Relaxed structures: ScMnFe4

The amount of Mo in ScMnFe4 was varied, by putting it in place of one Fe atom in cells of 48, 24 and 6 atoms. In each cell the atoms and the lattice relaxed.

ScMnFe4 (F-43m), spin-polarized, relaxed in LDA (VASP):
{"group": "F-43m", "cell": {"a": 6.592}, "sites": [["Fe", "16e", 0.1242, 0.1242, 0.6242], ["Mn", "4c", 0.25, 0.25, 0.25], ["Sc", "4a", 0, 0, 0]]}

ScMnFe4 (F-43m), spin-polarized, relaxed in SCAN+rVV10 (VASP):
{"group": "F-43m", "cell": {"a": 6.792}, "sites": [["Fe", "16e", 0.1243, 0.1243, 0.6243], ["Mn", "4c", 0.25, 0.25, 0.25], ["Sc", "4a", 0, 0, 0]]}

Mo substituting for Fe in ScMnFe4 (F-43m), 3.12% Mo, spin-polarized, relaxed in r2SCAN (our DFT code) (doubtful):
{"group": "R3m", "cell": {"a": 9.828, "c": 23.992}, "sites": [["Fe", "3a", 0, 0, 0.6866], ["Fe", "9b", 0.0011, 0.5005, 0.1874], ["Fe", "9b", 0.0017, 0.5009, 0.6879], ["Fe", "9b", 0.0835, 0.167, 0.6035], ["Fe", "9b", 0.0851, 0.1702, 0.1042], ["Fe", "9b", 0.1673, 0.0837, 0.7695], ["Fe", "9b", 0.1705, 0.0853, 0.2724], ["Fe", "18c", 0.0822, 0.4151, 0.1046], ["Fe", "18c", 0.0837, 0.4163, 0.604], ["Mn", "3a", 0, 0, 0.3743], ["Mn", "3a", 0, 0, 0.876], ["Mn", "9b", 0.1674, 0.3348, 0.7083], ["Mn", "9b", 0.1681, 0.3363, 0.2086], ["Mo", "3a", 0, 0, 0.1891], ["Sc", "3a", 0, 0, 0.0004], ["Sc", "3a", 0, 0, 0.4986], ["Sc", "9b", 0.0011, 0.5006, 0.9996], ["Sc", "9b", 0.0097, 0.5048, 0.4997]]}

Mo substituting for Fe in ScMnFe4 (F-43m), 3.12% Mo, spin-polarized, relaxed in PBEsol (our DFT code):
{"group": "R3m", "cell": {"a": 9.502, "c": 23.244}, "sites": [["Fe", "3a", 0, 0, 0.6874], ["Fe", "9b", 0.0001, 0.5001, 0.688], ["Fe", "9b", 0.0009, 0.5004, 0.1878], ["Fe", "9b", 0.0836, 0.1671, 0.6038], ["Fe", "9b", 0.0855, 0.171, 0.1035], ["Fe", "9b", 0.1659, 0.0829, 0.7701], ["Fe", "9b", 0.1693, 0.0847, 0.2721], ["Fe", "18c", 0.0837, 0.4167, 0.1041], ["Fe", "18c", 0.0845, 0.4162, 0.6041], ["Mn", "3a", 0, 0, 0.3748], ["Mn", "3a", 0, 0, 0.8757], ["Mn", "9b", 0.1667, 0.3335, 0.7082], ["Mn", "9b", 0.167, 0.3339, 0.2084], ["Mo", "3a", 0, 0, 0.1878], ["Sc", "3a", 0, 0, 0.0004], ["Sc", "3a", 0, 0, 0.4998], ["Sc", "9b", 0.009, 0.5045, 0.4995], ["Sc", "9b", 0.1669, 0.3337, 0.3333]]}

Mo substituting for Fe in ScMnFe4 (F-43m), 6.25% Mo, spin-polarized, relaxed in r2SCAN (our DFT code) (doubtful):
{"group": "R3m", "cell": {"a": 9.838, "c": 11.957}, "sites": [["Fe", "9b", 0.0018, 0.5009, 0.6246], ["Fe", "9b", 0.0853, 0.1706, 0.7924], ["Fe", "9b", 0.1709, 0.0855, 0.4579], ["Fe", "18c", 0.0829, 0.4153, 0.7911], ["Mn", "3a", 0, 0, 0.2502], ["Mn", "9b", 0.1684, 0.3369, 0.5831], ["Mo", "3a", 0, 0, 0.624], ["Sc", "3a", 0, 0, 0.0012], ["Sc", "9b", 0.0099, 0.5049, 0.0012]]}

Mo substituting for Fe in ScMnFe4 (F-43m), 6.25% Mo, spin-polarized, relaxed in PBEsol (our DFT code):
{"group": "R3m", "cell": {"a": 9.539, "c": 11.645}, "sites": [["Fe", "9b", 0.001, 0.5005, 0.624], ["Fe", "9b", 0.0854, 0.1708, 0.7932], ["Fe", "9b", 0.1696, 0.0848, 0.4571], ["Fe", "18c", 0.0845, 0.4167, 0.7917], ["Mn", "3a", 0, 0, 0.249], ["Mn", "9b", 0.1671, 0.3341, 0.5835], ["Mo", "3a", 0, 0, 0.625], ["Sc", "3a", 0, 0, 0.9995], ["Sc", "9b", 0.0086, 0.5043, 0.0012]]}

Mo substituting for Fe in ScMnFe4 (F-43m), 25% Mo, spin-polarized, relaxed in r2SCAN (our DFT code) (doubtful):
6
Lattice="0 3.5144 3.5144 3.498 0.0164 3.498 3.5144 3.5144 0" pbc="T T T"
Fe 2.624 2.649 2.624
Fe 4.38 4.404 2.624
Sc 3.543 7 3.543
Mo 4.363 2.666 4.363
Fe 2.624 4.404 4.38
Mn 5.264 5.279 5.264

Mo substituting for Fe in ScMnFe4 (F-43m), 25% Mo, spin-polarized, relaxed in PBEsol (our DFT code):
6
Lattice="0 3.4459 3.4459 3.4104 0.0356 3.4104 3.4459 3.4459 0" pbc="T T T"
Fe 2.567 2.607 2.567
Fe 4.285 4.325 2.567
Sc 3.475 6.863 3.475
Mo 4.26 2.632 4.26
Fe 2.567 4.325 4.285
Mn 5.147 5.191 5.147

Mo substituting for Fe in ScMnFe4 (F-43m), 25% Mo, spin-polarized, relaxed in LDA (VASP):
6
Lattice="0 3.4089 3.4089 3.3498 0.0591 3.3498 3.4089 3.4089 0" pbc="T T T"
Fe 2.531 2.594 2.531
Fe 4.224 4.287 2.531
Sc 3.439 6.788 3.439
Mo 4.193 2.625 4.193
Fe 2.531 4.287 4.224
Mn 5.078 5.149 5.078

Mo substituting for Fe in ScMnFe4 (F-43m), 25% Mo, spin-polarized, relaxed in SCAN+rVV10 (VASP) (doubtful):
6
Lattice="0 3.4823 3.4823 3.4724 0.0099 3.4724 3.4823 3.4823 0" pbc="T T T"
Fe 2.603 2.624 2.603
Fe 4.341 4.362 2.603
Sc 3.511 6.936 3.511
Mo 4.328 2.637 4.328
Fe 2.603 4.362 4.341
Mn 5.223 5.224 5.223
